Relaxed structures: Ge2SiC

In Ge2SiC, one Si atom in 7 was replaced by P, Mn or Sb. All runs used one cell of 28 atoms, in which the atoms and the lattice relaxed.

Ge2SiC (R3m), relaxed in LDA:
{"group": "R3m", "cell": {"a": 3.528, "c": 17.657}, "sites": [["C", "3a", 0, 0, 0.8787], ["Ge", "3a", 0, 0, 0.3749], ["Ge", "3a", 0, 0, 0.5114], ["Si", "3a", 0, 0, 0.985]]}

P substituting for Si in Ge2SiC (R3m), 1 in 7, relaxed in LDA:
{"group": "R3", "cell": {"a": 9.357, "c": 17.566}, "sites": [["C", "3a", 0, 0, 0.1174], ["C", "9b", 0.046, 0.2371, 0.7884], ["C", "9b", 0.1435, 0.7139, 0.1223], ["Ge", "3a", 0, 0, 0.4891], ["Ge", "3a", 0, 0, 0.6254], ["Ge", "9b", 0.0482, 0.2404, 0.1543], ["Ge", "9b", 0.0518, 0.2392, 0.2914], ["Ge", "9b", 0.1417, 0.7132, 0.6266], ["Ge", "9b", 0.1434, 0.7134, 0.4882], ["P", "3a", 0, 0, 0.0132], ["Si", "9b", 0.0468, 0.2381, 0.6816], ["Si", "9b", 0.147, 0.718, 0.0155]]}

Mn substituting for Si in Ge2SiC (R3m), 1 in 7, spin-polarized, relaxed in LDA:
{"group": "R3", "cell": {"a": 9.09, "c": 18.07}, "sites": [["C", "3a", 0, 0, 0.1348], ["C", "9b", 0.0506, 0.2405, 0.7866], ["C", "9b", 0.1441, 0.7169, 0.1196], ["Ge", "3a", 0, 0, 0.4875], ["Ge", "3a", 0, 0, 0.625], ["Ge", "9b", 0.0472, 0.2369, 0.1574], ["Ge", "9b", 0.0639, 0.2492, 0.2919], ["Ge", "9b", 0.1425, 0.7158, 0.4856], ["Ge", "9b", 0.1627, 0.7054, 0.6185], ["Mn", "3a", 0, 0, 0.0303], ["Si", "9b", 0.0632, 0.2507, 0.6826], ["Si", "9b", 0.1474, 0.7301, 0.0153]]}

Sb substituting for Si in Ge2SiC (R3m), 1 in 7, relaxed in LDA:
{"group": "R3", "cell": {"a": 9.458, "c": 17.754}, "sites": [["C", "3a", 0, 0, 0.8712], ["C", "9b", 0.0486, 0.8104, 0.5455], ["C", "9b", 0.1423, 0.4272, 0.8777], ["Ge", "3a", 0, 0, 0.3733], ["Ge", "3a", 0, 0, 0.5111], ["Ge", "9b", 0.0482, 0.8077, 0.1805], ["Ge", "9b", 0.0546, 0.7886, 0.0452], ["Ge", "9b", 0.1409, 0.4296, 0.3737], ["Ge", "9b", 0.1417, 0.4269, 0.5099], ["Sb", "3a", 0, 0, 0.9923], ["Si", "9b", 0.0451, 0.8117, 0.6512], ["Si", "9b", 0.1404, 0.4322, 0.9836]]}
